Relaxed structures: Y2ZnIn

The crystal structure of Y2ZnIn was changed from P4/mmm to Imm2, Amm2 or Fm-3m. The composition was held, and the atoms and the lattice relaxed within each structure's symmetry.

Y2ZnIn (P4/mmm), relaxed in PBEsol (GPAW):
{"group": "P4/mmm", "cell": {"a": 3.582, "c": 7.327}, "sites": [["In", "1d", 0.5, 0.5, 0.5], ["Y", "2g", 0, 0, 0.2318], ["Zn", "1c", 0.5, 0.5, 0]]}

Y2ZnIn (P4/mmm), relaxed in BEEF-vdW (VASP):
{"group": "P4/mmm", "cell": {"a": 3.651, "c": 7.477}, "sites": [["In", "1d", 0.5, 0.5, 0.5], ["Y", "2g", 0, 0, 0.2319], ["Zn", "1c", 0.5, 0.5, 0]]}

Y2ZnIn (Imm2), relaxed in PBEsol (GPAW):
{"group": "Imm2", "cell": {"a": 3.642, "b": 4.943, "c": 10.541}, "sites": [["In", "2b", 0, 0.5, 0.2173], ["Y", "2a", 0, 0, 0.9981], ["Y", "2b", 0, 0.5, 0.772], ["Zn", "2a", 0, 0, 0.522]]}

Y2ZnIn (Imm2), relaxed in BEEF-vdW (VASP):
{"group": "Imm2", "cell": {"a": 3.691, "b": 5.063, "c": 10.827}, "sites": [["In", "2b", 0, 0.5, 0.2202], ["Y", "2a", 0, 0, 0.0004], ["Y", "2b", 0, 0.5, 0.7715], ["Zn", "2a", 0, 0, 0.5172]]}

Y2ZnIn (Amm2), relaxed in r2SCAN (our DFT code):
{"group": "Amm2", "cell": {"a": 4.526, "b": 3.918, "c": 11.59}, "sites": [["In", "2b", 0.5, 0, 0.5857], ["Y", "2a", 0, 0, 0.0052], ["Y", "2b", 0.5, 0, 0.306], ["Zn", "2a", 0, 0, 0.7357]]}

Y2ZnIn (Amm2), relaxed in PBEsol (GPAW):
{"group": "Amm2", "cell": {"a": 4.5, "b": 3.797, "c": 11.497}, "sites": [["In", "2b", 0.5, 0, 0.587], ["Y", "2a", 0, 0, 0.0027], ["Y", "2b", 0.5, 0, 0.3087], ["Zn", "2a", 0, 0, 0.7342]]}

Y2ZnIn (Amm2), relaxed in BEEF-vdW (VASP):
{"group": "Amm2", "cell": {"a": 4.624, "b": 3.826, "c": 11.748}, "sites": [["In", "2b", 0.5, 0, 0.586], ["Y", "2a", 0, 0, 0.0003], ["Y", "2b", 0.5, 0, 0.3102], ["Zn", "2a", 0, 0, 0.7361]]}

Y2ZnIn (Fm-3m), relaxed in r2SCAN (our DFT code):
{"group": "Fm-3m", "cell": {"a": 7.342}, "sites": [["In", "4b", 0, 0, 0.5], ["Y", "8c", 0.25, 0.25, 0.25], ["Zn", "4a", 0, 0, 0]]}

Y2ZnIn (Fm-3m), relaxed in PBEsol (GPAW):
{"group": "Fm-3m", "cell": {"a": 7.242}, "sites": [["In", "4b", 0, 0, 0.5], ["Y", "8c", 0.25, 0.25, 0.25], ["Zn", "4a", 0, 0, 0]]}

Y2ZnIn (Fm-3m), relaxed in BEEF-vdW (VASP):
{"group": "Fm-3m", "cell": {"a": 7.383}, "sites": [["In", "4b", 0, 0, 0.5], ["Y", "8c", 0.25, 0.25, 0.25], ["Zn", "4a", 0, 0, 0]]}
